Relaxed structures: Mn2V2O7

In Mn2V2O7, one O atom in 21 (4-fold site) was replaced by N, F or P. All runs used one cell of 33 atoms, in which the atoms and the lattice relaxed.

Mn2V2O7 (C2/m), spin-polarized, relaxed in PBEsol:
{"group": "C2/m", "cell": {"a": 6.24, "b": 8.634, "c": 5.009, "beta": 101.48}, "sites": [["Mn", "4g", 0, 0.1857, 0], ["O", "2d", 0, 0.5, 0.5], ["O", "4i", 0.0744, 0, 0.2765], ["O", "8j", 0.2258, 0.3323, 0.1986], ["V", "4i", 0.2494, 0.5, 0.392]]}

N substituting for O (4-fold site) in Mn2V2O7 (C2/m), 1 in 21, spin-polarized, relaxed in PBEsol:
33
Lattice="5.2215 0 4.8947 4.1049 -4.2841 -4.9 4.1049 4.2841 -4.9" pbc="T T T"
N 8.391 0 -8.508
O 10.829 0 -7.307
V 9.133 0 -6.849
O 7.007 0 -6.233
O 5.973 -2.835 -5.864
O 9.073 -1.482 -5.915
O 9.073 1.482 -5.915
O 5.973 2.835 -5.864
Mn 7.196 -1.596 -4.903
Mn 7.196 1.596 -4.903
Mn 4.074 -2.732 -4.829
Mn 4.074 2.732 -4.829
O 5.303 -1.447 -3.908
O 5.303 1.447 -3.908
O 7.408 0 -3.534
V 5.263 0 -2.955
V 11.573 0 -3.018
O 9.865 0 -2.503
O 3.605 0 -2.416
V 1.924 0 -1.916
V 8.247 0 -1.939
O 6.055 0 -1.334
O 8.207 -1.451 -0.979
O 8.207 1.451 -0.979
Mn 6.202 -1.589 -0.023
Mn 6.202 1.589 -0.023
O 7.43 -2.81 0.93
O 7.43 2.81 0.93
O 4.297 -1.448 0.98
O 4.297 1.448 0.98
O 6.402 0 1.337
V 4.252 0 1.927
O 5.04 0 3.538

F substituting for O (4-fold site) in Mn2V2O7 (C2/m), 1 in 21, spin-polarized, relaxed in PBEsol:
33
Lattice="5.2742 0 4.9802 4.0961 -4.3373 -4.9301 4.0961 4.3373 -4.9301" pbc="T T T"
F 8.626 0 -8.559
O 10.85 0 -7.27
V 9.164 0 -6.712
O 7.099 0 -6.402
O 6.014 -2.866 -5.941
O 6.014 2.866 -5.941
O 9.151 -1.445 -5.778
O 9.151 1.445 -5.778
Mn 7.207 -1.638 -4.895
Mn 7.207 1.638 -4.895
O 5.292 -1.46 -3.973
O 5.292 1.46 -3.973
O 7.381 0 -3.592
V 5.266 0 -3.019
V 11.425 0 -2.935
O 3.608 0 -2.48
O 9.8 0 -2.421
V 1.945 0 -1.946
V 8.066 0 -1.913
O 6.028 0 -1.381
O 8.071 -1.456 -0.966
O 8.071 1.456 -0.966
Mn 9.371 -2.65 -0.068
Mn 9.371 2.65 -0.068
Mn 6.24 -1.607 0.092
Mn 6.24 1.607 0.092
O 7.55 -2.92 1.041
O 7.55 2.92 1.041
O 4.335 -1.451 1.058
O 4.335 1.451 1.058
O 6.464 0 1.39
V 4.273 0 2.006
O 5.11 0 3.626

P substituting for O (4-fold site) in Mn2V2O7 (C2/m), 1 in 21, spin-polarized, relaxed in PBEsol:
33
Lattice="5.281 0 4.9248 4.2056 -4.2985 -4.9875 4.2056 4.2985 -4.9875" pbc="T T T"
P 9.265 0 -8.746
V 9.17 0 -6.473
O 11.014 0 -6.536
O 7.182 0 -6.359
O 6.065 -2.804 -6.166
O 6.065 2.804 -6.166
O 9.165 -1.59 -5.708
O 9.165 1.59 -5.708
Mn 7.244 -1.679 -4.971
Mn 7.244 1.679 -4.971
O 5.383 -1.405 -4.078
O 5.383 1.405 -4.078
O 8.013 -2.913 -3.702
O 7.556 0 -3.67
O 8.013 2.913 -3.702
V 12.01 0 -3.23
V 5.315 0 -3.05
O 10.191 0 -2.837
O 3.649 0 -2.538
V 8.595 0 -2.248
V 1.932 0 -2.119
O 6.092 0 -1.445
O 8.409 -1.401 -1.238
O 8.409 1.401 -1.238
Mn 9.525 -2.643 -0.208
Mn 6.511 -1.564 -0.185
Mn 6.511 1.564 -0.185
Mn 9.525 2.643 -0.208
O 7.812 -2.814 0.783
O 7.812 2.814 0.783
O 6.575 0 1.149
V 3.843 0 2.245
O 5.175 0 3.441
